Relaxed structures: LuAlNb2O8

In LuAlNb2O8, every Lu atom was replaced by Sc or La. Each began in the structure of LuAlNb2O8, and the atoms and the lattice relaxed within its symmetry.

LuAlNb2O8 (Cm), relaxed in PBE (VASP):
{"group": "Cm", "cell": {"a": 12.832, "b": 3.887, "c": 6.876, "beta": 106.78}, "sites": [["Al", "2a", 0.1977, 0, 0.8006], ["Lu", "2a", 0.3028, 0.5, 0.1887], ["Nb", "2a", 0.1069, 0, 0.2413], ["Nb", "2a", 0.4026, 0.5, 0.7823], ["O", "2a", 0.0555, 0, 0.8427], ["O", "2a", 0.1285, 0.5, 0.2189], ["O", "2a", 0.1449, 0, 0.5173], ["O", "2a", 0.2379, 0.5, 0.8359], ["O", "2a", 0.2386, 0, 0.1196], ["O", "2a", 0.3605, 0, 0.8113], ["O", "2a", 0.3683, 0.5, 0.5101], ["O", "2a", 0.4559, 0.5, 0.1315]]}

ScAlNb2O8 (Cm), relaxed in PBE (VASP):
{"group": "Cm", "cell": {"a": 12.6, "b": 3.862, "c": 6.733, "beta": 107.17}, "sites": [["Al", "2a", 0.1992, 0, 0.8078], ["Nb", "2a", 0.1063, 0, 0.2376], ["Nb", "2a", 0.3998, 0.5, 0.7776], ["O", "2a", 0.0568, 0, 0.8537], ["O", "2a", 0.1322, 0.5, 0.2131], ["O", "2a", 0.1431, 0, 0.5189], ["O", "2a", 0.2373, 0.5, 0.8414], ["O", "2a", 0.248, 0, 0.1275], ["O", "2a", 0.3592, 0, 0.8049], ["O", "2a", 0.3667, 0.5, 0.4988], ["O", "2a", 0.451, 0.5, 0.1339], ["Sc", "2a", 0.3003, 0.5, 0.1847]]}

LaAlNb2O8 (Cm), relaxed in PBE (VASP):
{"group": "Cm", "cell": {"a": 12.851, "b": 3.893, "c": 7.58, "beta": 109.88}, "sites": [["Al", "2a", 0.1911, 0, 0.7687], ["La", "2a", 0.3198, 0.5, 0.1984], ["Nb", "2a", 0.1157, 0, 0.2647], ["Nb", "2a", 0.4033, 0.5, 0.7764], ["O", "2a", 0.0546, 0, 0.8128], ["O", "2a", 0.1305, 0, 0.5144], ["O", "2a", 0.1334, 0.5, 0.2514], ["O", "2a", 0.2331, 0, 0.1508], ["O", "2a", 0.236, 0.5, 0.8312], ["O", "2a", 0.3558, 0.5, 0.5245], ["O", "2a", 0.3568, 0, 0.8042], ["O", "2a", 0.47, 0.5, 0.1025]]}

ScAlNb2O8 (Cm), held on the lattice of LuAlNb2O8, relaxed in r2SCAN (VASP):
{"group": "Cm", "cell": {"a": 12.741, "b": 3.865, "c": 6.8, "beta": 106.73}, "sites": [["Al", "2a", 0.1992, 0, 0.8073], ["Nb", "2a", 0.1062, 0, 0.2401], ["Nb", "2a", 0.4005, 0.5, 0.7762], ["O", "2a", 0.0555, 0, 0.8486], ["O", "2a", 0.1332, 0.5, 0.214], ["O", "2a", 0.1446, 0, 0.5185], ["O", "2a", 0.2392, 0.5, 0.8444], ["O", "2a", 0.2454, 0, 0.1248], ["O", "2a", 0.359, 0, 0.8054], ["O", "2a", 0.3641, 0.5, 0.5004], ["O", "2a", 0.4527, 0.5, 0.1366], ["Sc", "2a", 0.3003, 0.5, 0.1838]]}

ScAlNb2O8 (Cm), held on the lattice of LuAlNb2O8, relaxed in PBE (VASP):
{"group": "Cm", "cell": {"a": 12.832, "b": 3.887, "c": 6.876, "beta": 106.78}, "sites": [["Al", "2a", 0.199, 0, 0.807], ["Nb", "2a", 0.1064, 0, 0.2422], ["Nb", "2a", 0.4005, 0.5, 0.774], ["O", "2a", 0.0544, 0, 0.8448], ["O", "2a", 0.1337, 0.5, 0.2159], ["O", "2a", 0.144, 0, 0.5183], ["O", "2a", 0.2395, 0.5, 0.8452], ["O", "2a", 0.2453, 0, 0.1256], ["O", "2a", 0.3593, 0, 0.804], ["O", "2a", 0.3637, 0.5, 0.5001], ["O", "2a", 0.4536, 0.5, 0.1393], ["Sc", "2a", 0.3005, 0.5, 0.1835]]}
